Relaxed structures from a DFT study of Te on Si's site in RuSi (P213)

They can include metastable forms and reference structures, such as a clean host or a free molecule. Learned potentials proposed many of the starting structures, and made any amorphous part.

A periodic cell (Ru36Si35Te, charge +2), relaxed in r2SCAN:
72
Lattice="0 -4.7051 -9.4102 -9.4102 0 4.7051 -4.7051 9.4102 0" pbc="T T T"
Ru -5.292 2.882 -7.62
Si -2.788 -2.76 -7.472
Si -5.114 -4.31 -6.645
Si -5.113 0.413 -6.648
Si -5.189 5.048 -6.633
Ru -7.604 -0.56 -6.484
Ru -2.909 -0.551 -6.492
Ru -7.622 4.15 -6.488
Ru -6.494 -2.931 -5.296
Ru -1.795 -2.909 -5.266
Ru -11.19 1.777 -5.261
Ru -6.488 1.814 -5.272
Si -9.066 -1.928 -5.184
Si -4.282 -1.942 -5.132
Si -8.987 2.755 -5.106
Si -4.296 2.775 -5.112
Si -11.336 4.221 -4.355
Si -11.352 -0.415 -4.302
Si -1.941 -0.405 -4.288
Si -6.586 -0.343 -4.318
Si -6.65 4.302 -4.283
Ru -8.918 -4.22 -4.223
Ru -4.141 5.287 -4.164
Ru -8.828 0.55 -4.136
Ru -4.13 0.582 -4.148
Ru -8.856 5.27 -4.13
Ru -10.006 -1.808 -2.918
Ru -5.211 -1.752 -2.921
Ru -9.972 2.903 -2.906
Ru -5.266 2.914 -2.915
Ru -5.283 7.612 -2.9
Te -7.493 -2.781 -2.786
Si -12.176 1.925 -2.767
Si -7.468 1.949 -2.766
Si -2.769 1.96 -2.78
Si -7.473 6.649 -2.766
Si -9.838 0.414 -1.941
Si -5.096 0.45 -1.93
Si -9.761 5.08 -1.889
Si -5.113 5.118 -1.95
Ru -2.915 -0.549 -1.791
Ru -12.325 4.118 -1.796
Ru -7.595 4.138 -1.786
Ru -2.909 4.16 -1.798
Ru -7.613 -0.501 -1.741
Ru -11.195 1.791 -0.559
Ru -6.493 1.796 -0.553
Ru -1.822 1.792 -0.582
Ru -6.494 6.485 -0.567
Ru -11.151 6.484 -0.508
Si -8.992 2.77 -0.406
Si -4.29 2.775 -0.412
Si -8.959 7.477 -0.385
Si -4.302 7.457 -0.42
Si -9.031 -1.883 -0.35
Si -11.353 4.278 0.42
Si -6.628 4.292 0.415
Si -6.652 8.991 0.404
Si -6.629 -0.39 0.453
Ru -8.851 0.574 0.574
Ru -4.146 0.561 0.564
Ru -8.824 5.258 0.57
Ru -4.137 5.267 0.556
Ru -9.971 2.91 1.791
Ru -5.264 2.908 1.792
Ru -9.96 7.598 1.801
Si -7.471 1.95 1.927
Si -12.169 6.629 1.944
Si -7.481 6.646 1.942
Si -9.839 0.399 2.765
Si -9.814 5.112 2.77
Ru -12.316 8.826 2.892

A periodic cell (Ru36Si35Te), relaxed in r2SCAN:
72
Lattice="0 -4.7051 -9.4102 -9.4102 0 4.7051 -4.7051 9.4102 0" pbc="T T T"
Ru -5.291 2.886 -7.635
Si -2.793 -2.762 -7.474
Si -5.113 -4.317 -6.644
Si -5.115 0.416 -6.647
Si -5.183 5.054 -6.637
Ru -7.591 -0.568 -6.491
Ru -2.909 -0.548 -6.488
Ru -7.622 4.146 -6.5
Ru -6.48 -2.939 -5.295
Ru -1.803 -2.905 -5.272
Ru -11.188 1.781 -5.262
Ru -6.487 1.819 -5.267
Si -9.072 -1.923 -5.191
Si -4.267 -1.958 -5.134
Si -8.98 2.761 -5.102
Si -4.297 2.786 -5.116
Si -11.355 -0.408 -4.306
Si -1.942 -0.399 -4.287
Si -6.589 -0.338 -4.317
Si -11.335 4.219 -4.348
Si -6.646 4.298 -4.291
Ru -8.913 -4.204 -4.231
Ru -8.841 0.546 -4.155
Ru -4.129 0.595 -4.153
Ru -4.167 5.295 -4.161
Ru -8.854 5.243 -4.117
Ru -10.015 -1.807 -2.927
Ru -5.19 -1.742 -2.945
Ru -9.964 2.892 -2.902
Ru -5.271 2.908 -2.914
Ru -5.291 7.621 -2.896
Te -7.475 -2.773 -2.777
Si -12.18 1.935 -2.764
Si -7.471 1.931 -2.763
Si -2.774 1.965 -2.778
Si -7.489 6.658 -2.771
Si -9.844 0.42 -1.952
Si -5.124 5.115 -1.954
Si -5.105 0.451 -1.939
Si -9.761 5.072 -1.879
Ru -7.64 -0.484 -1.75
Ru -2.918 -0.541 -1.788
Ru -12.319 4.127 -1.797
Ru -7.597 4.122 -1.781
Ru -2.92 4.174 -1.801
Ru -11.192 1.786 -0.56
Ru -1.838 1.797 -0.581
Ru -6.502 6.474 -0.576
Ru -6.489 1.794 -0.542
Ru -11.136 6.479 -0.487
Si -8.993 2.765 -0.392
Si -4.282 2.769 -0.413
Si -8.953 7.469 -0.392
Si -4.311 7.457 -0.428
Si -9.037 -1.87 -0.344
Si -6.639 -0.408 0.441
Si -11.368 4.285 0.427
Si -6.624 4.279 0.412
Si -6.656 8.995 0.407
Ru -8.848 0.572 0.601
Ru -4.152 0.552 0.565
Ru -8.816 5.255 0.572
Ru -4.133 5.269 0.562
Ru -9.98 2.929 1.795
Ru -5.246 2.905 1.791
Ru -9.954 7.596 1.803
Si -7.455 1.946 1.932
Si -12.16 6.615 1.936
Si -7.472 6.638 1.944
Si -9.831 0.402 2.786
Si -9.797 5.119 2.78
Ru -12.31 8.813 2.894

A periodic cell (Ru36Si35Te, charge +1, atomic moments summing to 1 μB), relaxed in r2SCAN:
72
Lattice="0 -4.7051 -9.4102 -9.4102 0 4.7051 -4.7051 9.4102 0" pbc="T T T"
Ru -5.285 2.886 -7.629
Si -2.784 -2.759 -7.474
Si -5.107 -4.313 -6.646
Si -5.108 0.416 -6.648
Si -5.18 5.053 -6.636
Ru -7.59 -0.563 -6.487
Ru -2.904 -0.548 -6.491
Ru -7.615 4.149 -6.495
Ru -6.481 -2.935 -5.298
Ru -1.793 -2.906 -5.269
Ru -11.182 1.78 -5.263
Ru -6.481 1.817 -5.27
Si -9.062 -1.925 -5.188
Si -4.269 -1.951 -5.135
Si -8.977 2.76 -5.105
Si -4.291 2.782 -5.115
Si -11.329 4.221 -4.353
Si -11.347 -0.41 -4.305
Si -1.936 -0.402 -4.289
Si -6.581 -0.339 -4.317
Si -6.641 4.301 -4.289
Ru -8.908 -4.212 -4.227
Ru -4.124 0.589 -4.152
Ru -4.15 5.293 -4.163
Ru -8.827 0.55 -4.146
Ru -8.848 5.255 -4.125
Ru -10.003 -1.805 -2.923
Ru -5.193 -1.747 -2.935
Ru -9.962 2.898 -2.905
Ru -5.263 2.913 -2.916
Ru -5.282 7.617 -2.9
Te -7.475 -2.775 -2.783
Si -12.172 1.93 -2.767
Si -7.463 1.941 -2.764
Si -2.766 1.963 -2.78
Si -7.477 6.655 -2.77
Si -5.113 5.117 -1.953
Si -9.834 0.419 -1.947
Si -5.095 0.451 -1.935
Si -9.755 5.077 -1.885
Ru -2.911 -0.543 -1.79
Ru -12.317 4.122 -1.798
Ru -7.59 4.13 -1.784
Ru -2.908 4.168 -1.8
Ru -7.62 -0.492 -1.746
Ru -11.188 1.789 -0.561
Ru -1.823 1.796 -0.582
Ru -6.492 6.481 -0.573
Ru -6.485 1.796 -0.548
Ru -11.137 6.48 -0.498
Si -8.987 2.769 -0.4
Si -4.28 2.773 -0.413
Si -8.95 7.473 -0.391
Si -4.3 7.458 -0.426
Si -9.027 -1.875 -0.348
Si -6.628 -0.398 0.446
Si -11.356 4.282 0.423
Si -6.619 4.286 0.412
Si -6.648 8.995 0.406
Ru -8.845 0.574 0.587
Ru -4.142 0.559 0.564
Ru -8.814 5.258 0.572
Ru -4.129 5.269 0.557
Ru -9.97 2.921 1.792
Ru -5.249 2.907 1.791
Ru -9.951 7.598 1.8
Si -7.457 1.95 1.928
Si -12.158 6.622 1.94
Si -7.47 6.643 1.942
Si -9.83 0.401 2.774
Si -9.798 5.117 2.774
Ru -12.307 8.82 2.892

A periodic cell (Ru80Si79Te), relaxed in r2SCAN:
160
Lattice="4.7051 9.4102 9.4102 9.4102 -4.7051 9.4102 4.7051 9.4102 -9.4102" pbc="T T T"
Ru 6.477 8.81 -6.506
Si 5.105 7.463 -5.117
Si 7.45 8.983 -4.279
Si 7.469 13.714 -4.257
Ru 5.266 5.265 -4.143
Ru 5.239 9.989 -4.149
Ru 4.137 7.617 -2.926
Ru 8.847 7.623 -2.93
Ru 8.86 12.319 -2.908
Si 6.641 6.647 -2.772
Si 6.646 11.337 -2.769
Si 4.289 5.126 -1.946
Si 8.988 5.118 -1.944
Si 9 9.817 -1.936
Si 8.994 14.524 -1.942
Ru 6.484 4.144 -1.789
Ru 11.202 8.845 -1.79
Ru 6.49 8.855 -1.804
Ru 2.913 1.768 -0.603
Ru 7.63 6.506 -0.577
Ru 12.293 6.492 -0.591
Ru 7.621 11.195 -0.566
Si 5.134 2.745 -0.439
Si 5.121 7.493 -0.42
Si 9.822 7.471 -0.422
Si 9.824 12.174 -0.419
Si 7.471 4.305 0.405
Si 12.157 4.275 0.399
Si 2.822 4.371 0.387
Si 7.471 8.995 0.404
Si 12.168 9.008 0.402
Si 7.463 13.693 0.411
Ru 0.485 0.49 0.493
Ru 5.277 5.308 0.559
Ru 9.965 5.261 0.562
Ru 5.268 9.968 0.561
Ru 9.972 9.975 0.563
Ru 9.971 14.67 0.557
Ru 4.223 2.964 1.747
Ru 8.84 2.916 1.78
Ru 4.133 7.628 1.793
Ru 8.847 7.621 1.783
Ru 13.511 7.615 1.773
Ru 8.843 12.326 1.785
Ru 8.819 16.997 1.782
Te 1.938 1.932 1.931
Si 6.642 1.944 1.925
Si 11.322 6.645 1.935
Si 6.65 6.658 1.931
Si 6.642 11.345 1.933
Si 11.342 11.352 1.934
Si 11.346 16.031 1.935
Si 13.675 9.837 2.75
Si 4.357 0.377 2.824
Si 8.988 5.117 2.763
Si 13.625 5.051 2.777
Si 4.305 5.155 2.763
Si 8.991 9.823 2.762
Si 8.989 14.523 2.764
Ru 11.19 4.138 2.913
Ru 6.498 4.157 2.909
Ru 6.49 8.849 2.914
Ru 11.192 8.853 2.915
Ru 11.193 13.552 2.911
Ru 7.624 1.795 4.13
Ru 12.319 1.786 4.14
Ru 7.621 6.498 4.138
Ru 12.314 6.509 4.136
Ru 7.616 11.198 4.137
Ru 12.319 11.199 4.139
Ru 12.321 15.898 4.14
Ru 2.975 1.769 4.218
Si 5.16 2.77 4.306
Si 9.821 2.762 4.287
Si 5.116 7.471 4.286
Si 9.82 7.471 4.285
Si 9.819 12.174 4.284
Si 14.516 12.177 4.295
Si 14.489 7.53 4.358
Si 7.486 -0.411 5.12
Si 7.475 4.297 5.114
Si 12.176 4.301 5.12
Si 7.469 8.994 5.111
Si 12.166 9.001 5.124
Si 7.468 13.701 5.115
Si 12.168 13.699 5.118
Ru 5.298 0.559 5.283
Ru 9.967 0.558 5.27
Ru 5.264 5.263 5.265
Ru 9.972 5.265 5.265
Ru 5.265 9.969 5.266
Ru 9.971 9.972 5.266
Ru 14.665 9.981 5.301
Ru 14.671 14.672 5.268
Ru 8.845 -1.795 6.49
Ru 8.846 2.918 6.487
Ru 4.134 7.614 6.485
Ru 8.844 7.616 6.487
Ru 13.536 7.628 6.516
Ru 8.847 12.324 6.485
Ru 13.537 12.328 6.494
Si 6.633 -2.765 6.625
Si 6.654 1.941 6.644
Si 11.346 1.943 6.632
Si 6.646 6.627 6.631
Si 11.336 6.641 6.647
Si 6.644 11.347 6.623
Si 11.343 11.349 6.642
Si 16.046 11.349 6.647
Si 9.005 0.414 7.473
Si 8.995 5.116 7.466
Si 13.693 5.118 7.464
Si 9 9.809 7.459
Si 13.691 9.826 7.488
Ru 11.215 -0.567 7.618
Ru 6.495 4.145 7.618
Ru 11.192 4.146 7.614
Ru 6.489 8.818 7.592
Ru 11.186 8.841 7.62
Ru 15.9 8.834 7.623
Ru 15.891 13.54 7.616
Ru 7.622 1.793 8.839
Ru 12.329 1.822 8.836
Ru 7.622 6.487 8.843
Ru 12.319 6.489 8.849
Ru 17.022 11.187 8.838
Si 9.75 -1.924 8.922
Ru 12.31 11.199 8.851
Si 9.822 2.766 8.991
Si 5.102 7.453 8.978
Si 9.827 7.464 9.002
Si 14.522 7.463 8.994
Si 14.514 12.171 8.988
Si 7.47 4.282 9.819
Si 12.172 4.291 9.819
Si 7.48 8.921 9.757
Si 12.167 8.99 9.824
Ru 9.98 0.555 9.956
Ru 9.968 5.259 9.975
Ru 9.96 9.945 9.995
Ru 14.669 9.967 9.972
Ru 8.843 2.91 11.196
Ru 8.845 7.611 11.209
Ru 13.552 7.616 11.194
Si 11.337 1.94 11.348
Si 11.351 6.629 11.345
Si 16.035 11.338 11.349
Si 8.99 5.111 12.175
Si 13.698 5.117 12.173
Si 13.7 9.818 12.174
Ru 11.19 4.134 12.327
Ru 11.219 8.831 12.332
Ru 15.9 8.842 12.324
Ru 11.164 -0.488 12.374
Ru 12.325 6.487 13.549
Ru 12.317 1.792 13.56
Si 9.825 7.462 13.699
Si 14.524 7.467 13.693
Si 12.167 4.286 14.526
Si 13.684 5.102 16.868

A periodic cell (Ru80Si79Te, charge +1, atomic moments summing to 1 μB), relaxed in r2SCAN:
160
Lattice="4.7051 9.4102 9.4102 9.4102 -4.7051 9.4102 4.7051 9.4102 -9.4102" pbc="T T T"
Ru 6.48 8.81 -6.503
Si 5.106 7.461 -5.117
Si 7.455 8.979 -4.278
Si 7.471 13.718 -4.254
Ru 5.248 9.989 -4.15
Ru 5.268 5.265 -4.143
Ru 4.139 7.622 -2.927
Ru 8.849 7.622 -2.925
Ru 8.858 12.318 -2.91
Si 6.642 6.645 -2.771
Si 6.646 11.339 -2.764
Si 4.294 5.125 -1.946
Si 8.991 5.118 -1.943
Si 9.002 9.816 -1.935
Si 8.997 14.523 -1.94
Ru 6.489 4.145 -1.789
Ru 11.203 8.843 -1.789
Ru 6.493 8.853 -1.802
Ru 2.911 1.77 -0.602
Ru 7.626 6.502 -0.575
Ru 12.297 6.488 -0.589
Ru 7.622 11.193 -0.566
Si 5.133 2.749 -0.438
Si 5.122 7.49 -0.42
Si 9.822 7.471 -0.42
Si 9.824 12.172 -0.418
Si 7.474 4.301 0.406
Si 12.157 4.273 0.4
Si 2.823 4.369 0.386
Si 7.471 8.994 0.407
Si 12.168 9.006 0.405
Si 7.465 13.693 0.413
Ru 0.491 0.487 0.494
Ru 5.281 5.302 0.556
Ru 9.967 5.262 0.562
Ru 5.269 9.969 0.56
Ru 9.973 9.973 0.563
Ru 9.972 14.669 0.558
Ru 8.844 2.916 1.78
Ru 4.217 2.964 1.754
Ru 4.135 7.627 1.789
Ru 8.848 7.622 1.784
Ru 13.516 7.616 1.774
Ru 8.844 12.323 1.785
Ru 8.821 16.999 1.783
Te 1.935 1.929 1.928
Si 6.649 1.94 1.928
Si 11.325 6.644 1.935
Si 6.651 6.656 1.932
Si 6.643 11.344 1.934
Si 11.344 11.35 1.934
Si 11.348 16.029 1.934
Si 4.362 0.377 2.824
Si 13.627 5.049 2.778
Si 8.99 5.116 2.763
Si 4.31 5.156 2.765
Si 8.993 9.822 2.763
Si 13.679 9.836 2.753
Si 8.992 14.52 2.764
Ru 11.191 4.138 2.914
Ru 6.501 4.154 2.909
Ru 6.492 8.846 2.914
Ru 11.194 8.851 2.915
Ru 11.196 13.549 2.911
Ru 7.626 1.791 4.132
Ru 12.321 1.784 4.137
Ru 7.621 6.496 4.138
Ru 12.318 6.505 4.137
Ru 7.618 11.197 4.138
Ru 12.321 11.199 4.14
Ru 12.324 15.899 4.14
Ru 2.97 1.764 4.213
Si 5.16 2.768 4.307
Si 9.823 2.761 4.288
Si 5.118 7.47 4.288
Si 9.821 7.471 4.286
Si 9.82 12.174 4.285
Si 14.519 12.179 4.295
Si 14.492 7.529 4.36
Si 7.487 -0.414 5.12
Si 7.476 4.295 5.115
Si 12.173 4.298 5.12
Si 7.471 8.994 5.112
Si 12.166 9.002 5.125
Si 7.471 13.7 5.114
Si 12.171 13.699 5.117
Ru 5.298 0.556 5.282
Ru 9.973 0.557 5.27
Ru 5.266 5.261 5.265
Ru 9.973 5.265 5.265
Ru 5.266 9.967 5.265
Ru 9.972 9.973 5.268
Ru 14.665 9.983 5.297
Ru 14.674 14.673 5.267
Ru 8.85 -1.795 6.489
Ru 8.848 2.915 6.488
Ru 4.135 7.613 6.486
Ru 8.846 7.615 6.487
Ru 13.535 7.627 6.516
Ru 8.848 12.326 6.488
Ru 13.539 12.328 6.494
Si 6.637 -2.766 6.627
Si 6.656 1.938 6.645
Si 11.347 1.945 6.631
Si 6.648 6.626 6.631
Si 11.336 6.641 6.648
Si 6.644 11.346 6.621
Si 11.345 11.348 6.642
Si 16.047 11.349 6.648
Si 9.004 0.414 7.471
Si 8.996 5.114 7.466
Si 13.696 5.119 7.466
Si 9.001 9.809 7.461
Si 13.694 9.825 7.487
Ru 11.212 -0.567 7.62
Ru 6.496 4.14 7.619
Ru 11.194 4.146 7.616
Ru 6.491 8.818 7.591
Ru 11.189 8.842 7.624
Ru 15.902 8.836 7.623
Ru 15.893 13.542 7.616
Ru 7.624 1.788 8.842
Ru 12.33 1.817 8.831
Ru 7.622 6.486 8.843
Ru 12.321 6.489 8.85
Ru 17.022 11.186 8.839
Si 9.753 -1.928 8.922
Ru 12.312 11.197 8.85
Si 9.824 2.765 8.991
Si 5.104 7.451 8.978
Si 9.826 7.463 9.001
Si 14.525 7.465 8.996
Si 14.517 12.17 8.989
Si 7.471 4.282 9.82
Si 12.173 4.293 9.82
Si 7.482 8.92 9.754
Si 12.17 8.991 9.826
Ru 9.985 0.555 9.96
Ru 9.969 5.261 9.975
Ru 9.963 9.953 9.993
Ru 14.671 9.967 9.972
Ru 8.845 2.909 11.196
Ru 8.844 7.614 11.208
Ru 13.554 7.615 11.195
Si 11.341 1.944 11.347
Si 11.353 6.629 11.346
Si 16.037 11.338 11.348
Si 8.992 5.111 12.175
Si 13.701 5.116 12.173
Si 13.703 9.817 12.175
Ru 11.192 4.136 12.326
Ru 11.223 8.829 12.332
Ru 15.902 8.842 12.324
Ru 11.172 -0.493 12.373
Ru 12.327 6.485 13.55
Ru 12.318 1.793 13.559
Si 9.828 7.462 13.701
Si 14.527 7.466 13.692
Si 12.169 4.285 14.526
Si 13.686 5.101 16.866

A periodic cell (Ru80Si79Te, charge +2), relaxed in r2SCAN:
160
Lattice="4.7051 9.4102 9.4102 9.4102 -4.7051 9.4102 4.7051 9.4102 -9.4102" pbc="T T T"
Ru 6.476 8.812 -6.501
Si 5.106 7.46 -5.116
Si 7.463 8.979 -4.285
Ru 5.27 9.995 -4.155
Si 7.476 13.727 -4.245
Ru 5.266 5.268 -4.145
Ru 4.141 7.634 -2.926
Ru 8.849 7.62 -2.92
Ru 8.857 12.316 -2.908
Si 6.643 6.645 -2.771
Si 6.645 11.343 -2.751
Si 4.294 5.126 -1.949
Si 8.99 5.117 -1.943
Si 9 9.817 -1.934
Si 8.997 14.523 -1.938
Ru 6.489 4.146 -1.79
Ru 11.202 8.844 -1.792
Ru 6.494 8.851 -1.801
Ru 2.909 1.771 -0.597
Ru 7.62 6.499 -0.572
Ru 12.293 6.488 -0.591
Ru 7.623 11.193 -0.561
Si 5.125 2.758 -0.433
Si 5.122 7.488 -0.417
Si 9.821 7.469 -0.418
Si 9.824 12.172 -0.413
Si 7.476 4.297 0.406
Si 12.154 4.271 0.399
Si 2.824 4.365 0.379
Si 7.47 8.994 0.409
Si 12.166 9.003 0.405
Si 7.464 13.693 0.415
Ru 0.482 0.483 0.484
Ru 5.278 5.289 0.555
Ru 9.965 5.262 0.561
Ru 5.268 9.971 0.559
Ru 9.974 9.973 0.561
Ru 9.972 14.668 0.555
Ru 8.846 2.914 1.783
Ru 4.196 2.965 1.781
Ru 4.136 7.624 1.79
Ru 8.847 7.621 1.785
Ru 13.519 7.615 1.772
Ru 8.844 12.322 1.788
Ru 8.818 16.995 1.786
Te 1.915 1.915 1.915
Si 6.657 1.939 1.935
Si 11.324 6.645 1.935
Si 6.65 6.654 1.934
Si 6.643 11.344 1.937
Si 11.345 11.348 1.938
Si 11.346 16.028 1.937
Si 4.36 0.375 2.824
Si 13.623 5.044 2.773
Si 8.991 5.116 2.763
Si 4.319 5.164 2.773
Si 8.993 9.822 2.762
Si 13.681 9.831 2.759
Si 8.991 14.52 2.763
Ru 11.191 4.139 2.913
Ru 6.502 4.151 2.908
Ru 6.493 8.845 2.913
Ru 11.195 8.849 2.916
Ru 11.195 13.548 2.913
Ru 7.626 1.789 4.138
Ru 12.32 1.783 4.142
Ru 7.621 6.492 4.139
Ru 12.323 6.502 4.135
Ru 7.619 11.195 4.14
Ru 12.321 11.198 4.143
Ru 12.323 15.9 4.142
Ru 2.964 1.782 4.194
Si 5.165 2.774 4.319
Si 9.824 2.761 4.29
Si 5.118 7.472 4.29
Si 9.82 7.471 4.288
Si 9.82 12.173 4.288
Si 14.518 12.181 4.295
Si 14.49 7.529 4.362
Si 7.483 -0.415 5.12
Si 7.478 4.292 5.117
Si 12.17 4.297 5.118
Si 7.469 8.992 5.113
Si 12.165 9.001 5.127
Si 7.47 13.697 5.115
Si 12.171 13.699 5.117
Ru 5.286 0.558 5.276
Ru 9.973 0.559 5.269
Ru 5.267 5.263 5.264
Ru 9.973 5.268 5.263
Ru 5.262 9.969 5.261
Ru 9.97 9.972 5.268
Ru 14.667 9.982 5.285
Ru 14.671 14.674 5.265
Ru 8.849 -1.795 6.489
Ru 8.85 2.914 6.492
Ru 4.134 7.612 6.486
Ru 8.847 7.614 6.49
Ru 13.531 7.624 6.519
Ru 8.848 12.326 6.491
Ru 13.538 12.324 6.496
Si 6.636 -2.765 6.625
Si 6.657 1.934 6.648
Si 11.348 1.949 6.63
Si 6.65 6.623 6.633
Si 6.644 11.346 6.619
Si 11.342 11.349 6.644
Si 11.334 6.642 6.653
Si 16.046 11.348 6.65
Si 9.002 0.414 7.468
Si 8.996 5.115 7.466
Si 13.701 5.126 7.467
Si 8.998 9.81 7.46
Si 13.695 9.825 7.486
Ru 11.208 -0.568 7.621
Ru 6.495 4.134 7.619
Ru 11.196 4.147 7.617
Ru 6.491 8.815 7.588
Ru 11.187 8.845 7.634
Ru 15.9 8.837 7.623
Ru 15.89 13.543 7.616
Ru 7.63 1.784 8.848
Ru 12.331 1.816 8.83
Ru 7.619 6.484 8.845
Ru 17.022 11.184 8.842
Si 9.75 -1.932 8.918
Ru 12.319 6.492 8.852
Ru 12.312 11.198 8.851
Si 9.828 2.765 8.997
Si 5.102 7.449 8.979
Si 9.823 7.463 9.002
Si 14.524 7.467 9.001
Si 14.518 12.168 8.991
Si 7.47 4.281 9.822
Si 12.173 4.295 9.822
Si 7.477 8.917 9.751
Si 12.169 8.995 9.832
Ru 9.992 0.554 9.976
Ru 9.969 5.265 9.974
Ru 9.959 9.977 9.994
Ru 14.669 9.968 9.971
Ru 8.846 2.908 11.198
Ru 8.84 7.617 11.206
Ru 13.553 7.613 11.199
Si 11.345 1.952 11.35
Si 11.354 6.629 11.349
Si 16.035 11.336 11.352
Si 8.99 5.111 12.175
Si 13.702 5.116 12.173
Si 13.703 9.816 12.176
Ru 11.191 4.14 12.326
Ru 11.222 8.83 12.33
Ru 15.902 8.842 12.325
Ru 11.191 -0.513 12.374
Ru 12.317 1.793 13.56
Ru 12.327 6.484 13.551
Si 9.827 7.46 13.703
Si 14.527 7.465 13.694
Si 12.168 4.285 14.527
Si 13.683 5.1 16.862

A periodic cell (Ru36Si35Te, charge +2), relaxed in HSE06:
72
Lattice="0 -4.7051 -9.4102 -9.4102 0 4.7051 -4.7051 9.4102 0" pbc="T T T"
Ru -5.297 2.908 -7.633
Si -2.784 -2.755 -7.47
Si -5.109 0.415 -6.653
Si -5.106 -4.311 -6.648
Si -5.195 5.049 -6.63
Ru -7.614 -0.574 -6.479
Ru -2.921 -0.565 -6.484
Ru -7.633 4.139 -6.472
Ru -6.487 -2.952 -5.302
Ru -1.789 -2.916 -5.279
Ru -11.173 1.77 -5.273
Ru -6.481 1.8 -5.281
Si -9.064 -1.927 -5.19
Si -4.289 -1.945 -5.131
Si -8.985 2.753 -5.102
Si -4.302 2.767 -5.105
Si -11.336 4.215 -4.36
Si -11.36 -0.407 -4.309
Si -1.947 -0.4 -4.295
Si -6.593 -0.34 -4.33
Si -6.653 4.306 -4.283
Ru -8.91 -4.208 -4.208
Ru -8.819 0.563 -4.116
Ru -4.125 0.587 -4.132
Ru -8.845 5.286 -4.115
Ru -4.125 5.292 -4.145
Ru -10.006 -1.791 -2.942
Ru -5.239 -1.747 -2.93
Ru -9.979 2.915 -2.917
Ru -5.275 2.93 -2.923
Ru -5.29 7.63 -2.912
Te -7.496 -2.786 -2.794
Si -12.172 1.928 -2.763
Si -7.462 1.95 -2.757
Si -2.765 1.961 -2.776
Si -7.469 6.655 -2.761
Si -9.835 0.413 -1.94
Si -5.092 0.448 -1.929
Si -9.752 5.072 -1.89
Si -5.112 5.117 -1.948
Ru -2.926 -0.561 -1.784
Ru -12.35 4.112 -1.789
Ru -7.609 4.124 -1.775
Ru -2.922 4.142 -1.789
Ru -7.627 -0.534 -1.736
Ru -11.184 1.785 -0.571
Ru -6.485 1.782 -0.561
Ru -1.8 1.786 -0.591
Ru -6.486 6.48 -0.577
Ru -11.145 6.477 -0.534
Si -8.993 2.763 -0.399
Si -4.294 2.768 -0.406
Si -8.959 7.474 -0.384
Si -4.307 7.452 -0.419
Si -9.039 -1.892 -0.342
Si -11.356 4.279 0.414
Si -6.632 4.295 0.409
Si -6.657 8.995 0.398
Si -6.632 -0.388 0.45
Ru -8.838 0.578 0.586
Ru -4.132 0.568 0.577
Ru -8.817 5.273 0.582
Ru -4.127 5.278 0.569
Ru -9.979 2.926 1.782
Ru -5.273 2.924 1.784
Ru -9.966 7.611 1.787
Si -7.465 1.953 1.931
Si -12.162 6.63 1.949
Si -7.472 6.652 1.945
Si -9.833 0.398 2.761
Si -9.807 5.113 2.766
Ru -12.326 8.812 2.907

A periodic cell (Ru36Si35Te, charge +1, net moment 1 μB), relaxed in HSE06:
72
Lattice="0 -4.7051 -9.4102 -9.4102 0 4.7051 -4.7051 9.4102 0" pbc="T T T"
Ru -5.29 2.906 -7.637
Si -2.776 -2.755 -7.473
Si -5.1 -4.314 -6.649
Si -5.102 0.412 -6.65
Si -5.182 5.053 -6.633
Ru -7.6 -0.574 -6.475
Ru -2.913 -0.56 -6.486
Ru -7.624 4.137 -6.486
Ru -6.475 -2.95 -5.307
Ru -1.782 -2.912 -5.281
Ru -11.175 1.771 -5.279
Ru -6.471 1.804 -5.286
Si -9.058 -1.924 -5.185
Si -4.269 -1.959 -5.137
Si -8.981 2.758 -5.108
Si -4.296 2.777 -5.108
Si -11.328 4.221 -4.36
Si -11.352 -0.404 -4.311
Si -1.938 -0.395 -4.296
Si -6.582 -0.332 -4.317
Si -6.643 4.303 -4.292
Ru -8.892 -4.194 -4.2
Ru -8.814 0.57 -4.145
Ru -4.112 0.603 -4.14
Ru -8.829 5.254 -4.118
Ru -4.146 5.293 -4.141
Ru -5.194 -1.737 -2.965
Ru -10.007 -1.785 -2.941
Ru -9.973 2.914 -2.918
Ru -5.277 2.923 -2.926
Ru -5.291 7.631 -2.91
Te -7.469 -2.761 -2.774
Si -12.167 1.935 -2.765
Si -7.462 1.942 -2.758
Si -2.76 1.962 -2.774
Si -7.471 6.655 -2.768
Si -9.837 0.426 -1.954
Si -5.096 0.441 -1.94
Si -9.741 5.08 -1.888
Si -5.114 5.112 -1.949
Ru -2.919 -0.56 -1.783
Ru -12.338 4.11 -1.788
Ru -7.6 4.118 -1.772
Ru -2.922 4.144 -1.787
Ru -7.662 -0.494 -1.735
Ru -11.178 1.788 -0.571
Ru -6.478 1.782 -0.557
Ru -1.8 1.786 -0.59
Ru -6.48 6.477 -0.581
Ru -11.134 6.443 -0.503
Si -8.988 2.765 -0.393
Si -4.288 2.765 -0.409
Si -8.962 7.463 -0.397
Si -4.304 7.457 -0.422
Si -9.025 -1.884 -0.337
Si -6.641 -0.399 0.44
Si -11.361 4.278 0.422
Si -6.62 4.29 0.409
Si -6.649 8.996 0.397
Ru -8.839 0.586 0.607
Ru -4.126 0.569 0.574
Ru -8.795 5.266 0.584
Ru -4.121 5.279 0.57
Ru -9.977 2.934 1.786
Ru -5.26 2.92 1.783
Ru -9.964 7.614 1.782
Si -7.454 1.952 1.933
Si -12.158 6.625 1.94
Si -7.465 6.65 1.943
Si -9.827 0.399 2.772
Si -9.793 5.118 2.767
Ru -12.324 8.81 2.909
